Monoclinic Mg3BeGe4P8 from first principles

This crystal was built from MgGeP2 (I-42d) by replacing 25% of the Mg by Be in an ordered pattern.

Method
We optimised the atoms and lattice with plane-wave HSE06 in VASP, keeping the symmetry. For comparison we relaxed it with r2SCAN (VASP) and the machine-learned potential MACE-MPA-0.

Computing times, on virtual CPUs of a shared Intel Xeon server
Method | k-points | One run
HSE06 (VASP) | 2×2×2 | 4.3 min on 6 CPUs
r2SCAN (VASP) | 4×4×3 | 4.8 min on 2 CPUs
mBJ (VASP) | 4×4×3 | 4.1 min on 1 CPU
G0W0@r2SCAN (VASP) | 2×2×2 | 32 min on 16 CPUs
evGW@r2SCAN (VASP) | 2×2×2 | 16 min on 16 CPUs
MACE-MPA-0 | n/a | under 1 s on 1 CPU
One run is the wall time to compute the 16-atom cell from scratch, at fixed geometry with those k-points, plus any analysis of its bands, orbitals and charges, which differs between methods. Semilocal runs correct the energies, forces and stresses of HSE06 (VASP) for a coarse k-mesh, and a single run's time leaves them out.

The formation energy's elemental references include orthorhombic P. Optical values are for the mean permittivity over polarisations, from direct transitions, broadened by 0.1 eV or more, and lack excitons, local fields and phonons. They have a k-mesh of their own (6×6×4), which can leave them a few per cent off. For HSE06 they come from its own bands, often on a coarser mesh. The onset of absorption is not the band gap. In tests on known crystals, it was typically 23% too low in PBEsol and 8% too low in r2SCAN, but 9% too high with the hybrid HSE06. The HSE06 k-mesh is coarse, which can put its gap about 0.1 eV off.

Structure
The crystal is monoclinic (C2). Its primitive cell in POSCAR format:
Mg3BeGe4P8
1.0
-2.7813 2.7861 -5.3602
2.7813 -2.7861 -5.3602
-5.5771 -5.5867 0
Be Mg P Ge
1 3 8 4
Direct
0 0.5 0.75
0.5014 0.0014 0.25
0.0057 0.9954 0.9957
0.4954 0.5057 0.5043
0.6426 0.6323 0.761
0.1103 0.1312 0.2667
0.6374 0.1156 0.5139
0.13 0.599 0.9918
0.1323 0.1426 0.739
0.6312 0.6103 0.2333
0.6156 0.1374 0.9861
0.099 0.63 0.5082
0.5023 0.0023 0.75
0.9969 0.4969 0.25
0.5009 0.4991 0.9899
0.9991 0.0009 0.5101

Properties
Property | Method and value
Band gap (eV) | HSE06 gives 1.84, r2SCAN gives 1.38
Formation energy (eV/atom) | HSE06 gives −0.326, r2SCAN gives −0.344, MACE-MPA-0 gives −0.272
Volume per atom (Å³) | HSE06 gives 20.82, r2SCAN gives 20.89, MACE-MPA-0 gives 21.28
Onset of strong absorption (10 per μm), in eV | HSE06 gives 2.96, r2SCAN gives 2.42

In HSE06 the gap is direct in this ordered cell; the valence edge is mainly P p. evGW@r2SCAN tends to overestimate gaps. The self-consistent evGW@r2SCAN in the program VASP gives a band gap of 2.03 eV.

Stability
Its HSE06 energy of mixing from MgGeP2 and BeGeP2 in the I-42d structure is +42 meV/atom.